Relaxed structures: WMo2

Films of WMo2 with (010) faces were cut to different thicknesses. Each has the bulk's composition, and bare surfaces. Indices refer to the conventional cell of the ordered crystal (C2/m). On the cubic axes of the simpler crystal in which Mo and W aren't told apart, (010) is of the type {110}. The in-plane lattice was held at the bulk's, and all atoms relaxed.

The (010) surface of WMo2 (C2/m), 4.4 Å film, relaxed in PBEsol:
12
Lattice="7.6877 0.0095 0 -0.0041 5.4322 0 0 0 15.2151" pbc="T T F"
Mo 0 0 6.604
W 5.116 0.903 6.607
Mo 2.566 1.813 6.599
Mo -0.002 2.716 6.589
Mo 5.117 3.628 6.599
W 2.568 4.539 6.607
Mo 3.844 0.005 8.626
Mo 1.276 0.907 8.616
W 6.414 1.828 8.608
Mo 3.842 2.721 8.611
W 1.27 3.614 8.608
Mo 6.408 4.534 8.616

The (010) surface of WMo2 (C2/m), 6.6 Å film, relaxed in PBEsol:
18
Lattice="7.6877 0.0095 0 -0.0041 5.4322 0 0 0 17.4301" pbc="T T F"
Mo 0 0 6.579
W 5.12 0.903 6.577
Mo 2.561 1.823 6.575
Mo -0.002 2.716 6.565
Mo 5.123 3.618 6.575
W 2.564 4.539 6.577
Mo 3.844 0.005 8.715
Mo 1.281 0.91 8.715
W 6.404 1.816 8.715
Mo 3.842 2.721 8.715
W 1.28 3.625 8.715
Mo 6.402 4.532 8.715
Mo 0 0 10.851
W 5.12 0.903 10.853
Mo 2.561 1.823 10.855
Mo -0.002 2.716 10.866
Mo 5.123 3.618 10.855
W 2.564 4.539 10.853

The (010) surface of WMo2 (C2/m), 8.9 Å film, relaxed in PBEsol:
24
Lattice="7.6877 0.0095 0 -0.0041 5.4322 0 0 0 19.6452" pbc="T T F"
Mo 0 0 6.57
W 5.121 0.902 6.578
Mo 2.566 1.818 6.571
Mo -0.002 2.716 6.566
Mo 5.118 3.624 6.571
W 2.563 4.539 6.578
Mo 3.844 0.005 8.72
Mo 1.283 0.905 8.703
W 6.406 1.819 8.71
Mo 3.842 2.721 8.706
W 1.278 3.623 8.71
Mo 6.401 4.536 8.703
Mo 0 0 10.939
W 5.124 0.912 10.935
Mo 2.559 1.815 10.943
Mo -0.002 2.716 10.925
Mo 5.124 3.626 10.943
W 2.56 4.53 10.935
Mo 3.844 0.005 13.079
Mo 1.276 0.903 13.074
W 6.408 1.828 13.067
Mo 3.842 2.721 13.075
W 1.275 3.614 13.067
Mo 6.407 4.539 13.074
